Orthorhombic PdNiSn2 from first principles

PdNiSn2 was built from PdNiSi2 (Pmc21; itself made from NiSi by substitution) by replacing Si by Sn.

How was it computed?
Structure relaxed by PBE in a DFT program. Relaxed separately: the machine-learned potential SevenNet-l3i5 and r2SCAN.

Computing times, on virtual CPUs of a shared Intel Xeon (Granite Rapids) server
Method | k-points | One run
PBE | 11×6×7 | 3.3 min on 2 CPUs
r2SCAN | 11×6×7 | 2 min on 2 CPUs
SevenNet-l3i5 | n/a | under 1 s on 1 CPU
One run is the wall time to compute the 8-atom cell from scratch, at fixed geometry with those k-points, plus any analysis of its bands, orbitals and charges, which differs between methods.

The density of states is a broadened average over interpolated bands, and can be 20% or more from the value at the Fermi level itself. The properties listed below are for a state with no moment on Ni.

Where are the atoms?
The crystal is orthorhombic, Pmc21 (No. 26), with a = 3.904 Å, b = 6.367 Å, c = 5.992 Å. Its sites are Sn 2a (0, 0.328, 0.192), 2b (1/2, 0.138, 0.804); Ni 2a (0, 0.055, 0.510); Pd 2b (1/2, 0.437, 0.493).

What does the calculation predict?
Property | PBE | SevenNet-l3i5 | r2SCAN
Formation energy (eV/atom) | −0.346 | −0.364 | −0.319
Volume per atom (Å³) | 18.62 | 18.46 | 18.13
Bulk modulus (GPa) | n/a | 89 | n/a
Density of states at E_F (states/eV per atom) | 0.30 | n/a | 0.28
Highest phonon at Γ (cm⁻¹) | 200 | 201 | n/a

It has no band gap in PBE.

What is known of its stability?
At 0 K, PBE finds no imaginary vibration at the zone centre.